Relaxed structures: Au4Cu5Sn3

In Au4Cu5Sn3, every Cu atom was replaced by Co, Pd or Ag. Each began in the structure of Au4Cu5Sn3, and the atoms and the lattice relaxed within its symmetry.

Au4Pd5Sn3 (P3m1), held on the lattice of Au4Cu5Sn3, relaxed in PBEsol (VASP):
{"group": "P3m1", "cell": {"a": 4.511, "c": 11.079}, "sites": [["Au", "1a", 0, 0, 0.2414], ["Au", "1b", "1/3", "2/3", 0.5832], ["Au", "1c", "2/3", "1/3", 0.4239], ["Au", "1c", "2/3", "1/3", 0.9255], ["Pd", "1a", 0, 0, 0.4942], ["Pd", "1a", 0, 0, 0.7446], ["Pd", "1b", "1/3", "2/3", 0.0817], ["Pd", "1b", "1/3", "2/3", 0.8327], ["Pd", "1c", "2/3", "1/3", 0.1731], ["Sn", "1a", 0, 0, 0.9944], ["Sn", "1b", "1/3", "2/3", 0.327], ["Sn", "1c", "2/3", "1/3", 0.6783]]}
